Relaxed structures: Ca2Pt2In3Sn

In Ca2Pt2In3Sn, one Ca atom in 8 (next to 8 In, 3 Pt and 2 Sn) was replaced by Na or Zr. All runs used one cell of 32 atoms, in which the atoms and the lattice relaxed.

Ca2Pt2In3Sn (Cm), relaxed in PBEsol:
{"group": "Cm", "cell": {"a": 10.524, "b": 4.399, "c": 7.65, "beta": 90.34}, "sites": [["Ca", "2a", 0.1379, 0, 0.499], ["Ca", "2a", 0.4985, 0.5, 0.0007], ["In", "2a", 0.21, 0.5, 0.2], ["In", "2a", 0.4252, 0, 0.2981], ["In", "2a", 0.4296, 0, 0.6981], ["Pt", "2a", 0.2812, 0, 0.9944], ["Pt", "2a", 0.3542, 0.5, 0.5023], ["Sn", "2a", 0.2116, 0.5, 0.7994]]}

Na substituting for Ca (next to 8 In, 3 Pt and 2 Sn) in Ca2Pt2In3Sn (Cm), 1 in 8, relaxed in r2SCAN:
32
Lattice="-0.0318 4.4208 7.716 -0.0318 -4.4208 7.716 10.5927 0 -0.0061" pbc="T T T"
Pt 7.603 0 0.019
Sn 3.041 0 1.532
In 6.09 0 2.342
Pt 1.576 0 3.839
Ca 3.827 -2.208 3.858
Na 9.158 0 3.872
Ca 3.827 2.208 3.858
In 0.775 -2.196 5.411
In 6.122 0 5.4
In 0.775 2.196 5.411
In 8.333 -2.186 6.154
In 3.038 0 6.182
In 8.333 2.186 6.154
Ca 5.271 -2.211 7.708
Ca 10.555 0 7.725
Ca 5.271 2.211 7.708
Pt 2.28 -2.211 7.759
Pt 7.578 0 7.768
Pt 2.28 2.211 7.759
Sn 8.3 -2.231 9.268
Sn 2.996 0 9.262
Sn 8.3 2.231 9.268
In 6.009 0 10.043
In 0.706 -2.229 10.058
In 0.706 2.229 10.058
Pt 6.781 -2.196 11.551
Pt 1.482 0 11.552
Ca 9.083 0 11.575
Pt 6.781 2.196 11.551
In 6.04 0 13.126
In 2.987 0 13.883
Ca 10.519 0 15.409

Na substituting for Ca (next to 8 In, 3 Pt and 2 Sn) in Ca2Pt2In3Sn (Cm), 1 in 8, relaxed in PBEsol:
32
Lattice="-0.0299 4.3887 7.668 -0.0299 -4.3887 7.668 10.5018 0 -0.0038" pbc="T T T"
Pt 7.539 0 0.019
Sn 3.028 0 1.527
In 6.018 0 2.325
Ca 3.786 -2.194 3.838
Pt 1.562 0 3.818
Ca 3.786 2.194 3.838
Na 9.072 0 3.854
In 0.762 -2.18 5.379
In 6.053 0 5.369
In 0.762 2.18 5.379
In 8.274 -2.171 6.115
In 3.028 0 6.141
In 8.274 2.171 6.115
Pt 2.265 -2.195 7.71
Ca 5.236 -2.194 7.658
Ca -0.025 0 7.684
Pt 7.515 0 7.722
Pt 2.265 2.195 7.71
Ca 5.236 2.194 7.658
Sn 8.24 -2.215 9.214
Sn 2.982 0 9.208
Sn 8.24 2.215 9.214
In 0.693 -2.213 9.993
In 5.945 0 9.98
In 0.693 2.213 9.993
Pt 6.724 -2.182 11.482
Pt 1.47 0 11.484
Ca 8.998 0 11.506
Pt 6.724 2.182 11.482
In 5.978 0 13.046
In 2.978 0 13.795
Ca -0.058 0 15.314

Zr substituting for Ca (next to 8 In, 3 Pt and 2 Sn) in Ca2Pt2In3Sn (Cm), 1 in 8, relaxed in r2SCAN:
32
Lattice="-0.0408 4.4204 7.5977 -0.0408 -4.4204 7.5977 10.622 0 -0.018" pbc="T T T"
Ca 0.022 0 0.03
Sn 3.018 0 1.559
In 6.05 0 2.255
Ca 3.831 -2.193 3.8
Pt 6.886 -2.167 3.763
Pt 1.309 0 3.773
Zr 9.093 0 3.76
Ca 3.831 2.193 3.8
Pt 6.886 2.167 3.763
In 0.745 -2.231 5.333
In 6.095 0 5.345
In 0.745 2.231 5.333
In 8.403 -2.139 6.041
In 3.004 0 6.038
In 8.403 2.139 6.041
Pt 2.285 -2.21 7.64
Ca 5.298 -2.203 7.59
Ca -0.017 0 7.564
Pt 2.285 2.21 7.64
Ca 5.298 2.203 7.59
Pt 7.609 0 7.69
Sn 8.375 -2.274 9.128
Sn 3.036 0 9.113
Sn 8.375 2.274 9.128
In 0.674 -2.187 9.889
In 6.009 0 9.921
In 0.674 2.187 9.889
Pt 1.489 0 11.373
Ca 9.089 0 11.391
In 6.04 0 12.895
In 3.02 0 13.677
Pt 7.575 0 15.171

Zr substituting for Ca (next to 8 In, 3 Pt and 2 Sn) in Ca2Pt2In3Sn (Cm), 1 in 8, relaxed in PBEsol:
32
Lattice="-0.039 4.3918 7.5463 -0.039 -4.3918 7.5463 10.5244 0 -0.016" pbc="T T T"
Ca 0.031 0 0.028
Sn 3 0 1.554
In 5.984 0 2.237
Pt 6.817 -2.153 3.743
Zr 9.001 0 3.739
Pt 6.817 2.153 3.743
Ca 3.789 -2.18 3.776
Pt 1.309 0 3.752
Ca 3.789 2.18 3.776
In 0.728 -2.216 5.298
In 6.029 0 5.314
In 0.728 2.216 5.298
In 8.336 -2.126 6.001
In 2.993 0 5.994
In 8.336 2.126 6.001
Ca 5.259 -2.19 7.536
Ca -0.005 0 7.51
Ca 5.259 2.19 7.536
Pt 2.269 -2.196 7.587
Pt 7.548 0 7.64
Pt 2.269 2.196 7.587
Sn 8.303 -2.258 9.07
Sn 3.017 0 9.055
Sn 8.303 2.258 9.07
In 0.659 -2.174 9.82
In 0.659 2.174 9.82
In 5.945 0 9.851
Pt 1.475 0 11.299
Ca 9 0 11.317
In 5.976 0 12.81
In 3.006 0 13.581
Pt 7.512 0 15.067
